Relaxed structures: YSc2InAlN5

Films of YSc2InAlN5 with (010) faces were cut to different thicknesses. Each has the bulk's composition, and bare surfaces. Indices refer to the conventional cell of the ordered crystal (Imm2). The in-plane lattice was held at the bulk's, and all atoms relaxed.

The (010) surface of YSc2InAlN5 (Imm2), 4.6 Å film, relaxed in r2SCAN (VASP):
20
Lattice="16.06 0 0 0 3.1798 0 0 0 15.2937" pbc="T T F"
N 9.685 0 6.263
N 12.888 0 6.407
Y 7.944 1.59 6.353
Sc 11.27 1.59 6.375
Sc 14.459 1.59 6.501
N 0.006 0 6.616
N 6.177 0 6.663
In 1.661 1.59 6.696
N 3.379 0 6.768
Al 4.801 1.59 6.918
Al 12.831 0 8.376
N 11.409 1.59 8.526
In 9.691 0 8.597
N 14.207 1.59 8.63
N 8.036 1.59 8.678
Sc 6.429 0 8.792
Sc 3.24 0 8.919
Y 15.974 0 8.941
N 4.858 1.59 8.887
N 1.655 1.59 9.031

The (010) surface of YSc2InAlN5 (Imm2), 4.6 Å film, relaxed in PBEsol (VASP):
20
Lattice="15.9679 0 0 0 3.1671 0 0 0 15.2937" pbc="T T F"
N 9.635 0 6.269
N 12.811 0 6.409
Y 7.902 1.584 6.365
Sc 11.208 1.584 6.393
Sc 14.372 1.584 6.512
N 15.958 0 6.625
N 6.155 0 6.663
In 1.645 1.584 6.706
N 3.362 0 6.759
Al 4.776 1.584 6.909
Al 12.76 0 8.385
N 11.346 1.584 8.535
In 9.629 0 8.588
N 14.139 1.584 8.631
N 7.974 1.584 8.669
Sc 6.388 0 8.781
Sc 3.224 0 8.901
Y 15.886 0 8.929
N 4.827 1.584 8.885
N 1.651 1.584 9.025

The (010) surface of YSc2InAlN5 (Imm2), 6.9 Å film, relaxed in r2SCAN (VASP):
30
Lattice="16.06 0 0 0 3.1798 0 0 0 17.5873" pbc="T T F"
N 16.027 0 6.426
In 1.665 1.59 6.432
Y 7.94 1.59 6.442
N 3.409 0 6.547
N 9.71 0 6.512
N 6.197 0 6.582
Sc 14.411 1.59 6.567
N 12.881 0 6.678
Sc 11.3 1.59 6.678
Al 4.787 1.59 6.756
Y 0.04 0 8.794
Sc 3.215 0 8.794
Sc 6.333 0 8.794
In 9.616 0 8.794
Al 12.911 0 8.794
N 1.709 1.59 8.794
N 4.782 1.59 8.794
N 7.901 1.59 8.794
N 11.438 1.59 8.794
N 14.329 1.59 8.794
Al 4.787 1.59 10.831
N 12.881 0 10.909
Sc 11.3 1.59 10.909
N 3.409 0 11.04
N 6.197 0 11.005
Sc 14.411 1.59 11.021
N 9.71 0 11.076
Y 7.94 1.59 11.146
N 16.027 0 11.162
In 1.665 1.59 11.156

The (010) surface of YSc2InAlN5 (Imm2), 6.9 Å film, relaxed in PBEsol (VASP):
30
Lattice="15.9679 0 0 0 3.1671 0 0 0 17.5873" pbc="T T F"
N 15.921 0 6.439
In 1.648 1.584 6.448
N 9.659 0 6.524
Y 7.897 1.584 6.466
N 3.39 0 6.552
N 6.174 0 6.591
Sc 14.327 1.584 6.583
N 12.805 0 6.682
Sc 11.236 1.584 6.694
Al 4.762 1.584 6.758
Y 0.042 0 8.794
Sc 3.198 0 8.794
Sc 6.291 0 8.794
In 9.56 0 8.794
Al 12.839 0 8.794
N 1.703 1.584 8.794
N 4.751 1.584 8.794
N 7.838 1.584 8.794
N 11.381 1.584 8.794
N 14.26 1.584 8.794
Al 4.762 1.584 10.829
N 12.805 0 10.906
Sc 11.236 1.584 10.893
N 3.39 0 11.035
N 6.174 0 10.996
Sc 14.327 1.584 11.004
N 9.659 0 11.064
N 15.921 0 11.148
In 1.648 1.584 11.139
Y 7.897 1.584 11.121

The (010) surface of YSc2InAlN5 (Imm2), 9.2 Å film, relaxed in r2SCAN (VASP):
40
Lattice="16.06 0 0 0 3.1798 0 0 0 19.881" pbc="T T F"
N 9.709 0 6.423
Y 7.901 1.59 6.398
N 0 0 6.469
In 1.69 1.59 6.51
Sc 14.438 1.59 6.53
N 3.379 0 6.646
N 6.164 0 6.598
N 12.896 0 6.582
Sc 11.303 1.59 6.572
Al 4.769 1.59 6.821
In 9.645 0 8.678
Al 12.882 0 8.65
N 7.906 1.59 8.699
N 11.472 1.59 8.71
N 14.293 1.59 8.744
Y 0.006 0 8.823
Sc 6.318 0 8.808
N 4.799 1.59 8.841
Sc 3.26 0 8.927
N 1.706 1.59 8.92
N 9.736 0 10.961
N 12.829 0 11.04
Sc 11.29 1.59 10.954
N 6.263 0 11.137
Y 8.036 1.59 11.058
Sc 14.348 1.59 11.073
N 3.442 0 11.171
N 15.936 0 11.182
In 1.615 1.59 11.203
Al 4.852 1.59 11.231
Al 12.799 0 13.06
N 11.409 1.59 13.235
Sc 3.273 0 13.309
N 4.866 1.59 13.299
N 14.194 1.59 13.283
Sc 6.408 0 13.351
In 9.72 0 13.371
N 8.03 1.59 13.412
Y 15.931 0 13.483
N 1.679 1.59 13.458

The (010) surface of YSc2InAlN5 (Imm2), 9.2 Å film, relaxed in PBEsol (VASP):
40
Lattice="15.9679 0 0 0 3.1671 0 0 0 19.881" pbc="T T F"
N 9.656 0 6.441
Y 7.86 1.584 6.425
N 15.952 0 6.492
In 1.669 1.584 6.537
N 6.142 0 6.62
N 12.819 0 6.605
Sc 11.242 1.584 6.606
Sc 14.349 1.584 6.562
N 3.366 0 6.663
Al 4.745 1.584 6.837
In 9.587 0 8.685
Al 12.811 0 8.692
N 7.845 1.584 8.706
N 11.407 1.584 8.726
Y 0.008 0 8.831
Sc 6.286 0 8.817
N 14.226 1.584 8.759
Sc 3.239 0 8.933
N 1.7 1.584 8.921
N 4.77 1.584 8.871
Sc 11.223 1.584 10.948
N 9.684 0 10.96
N 12.754 0 11.01
Y 7.992 1.584 11.05
N 6.242 0 11.122
Sc 14.27 1.584 11.064
N 3.423 0 11.154
N 15.828 0 11.175
In 1.603 1.584 11.196
Al 4.827 1.584 11.188
Al 12.729 0 13.044
N 11.35 1.584 13.218
Sc 3.258 0 13.275
Sc 6.365 0 13.319
In 9.653 0 13.344
N 4.835 1.584 13.276
N 14.126 1.584 13.261
N 1.672 1.584 13.44
N 7.968 1.584 13.389
Y 15.844 0 13.456
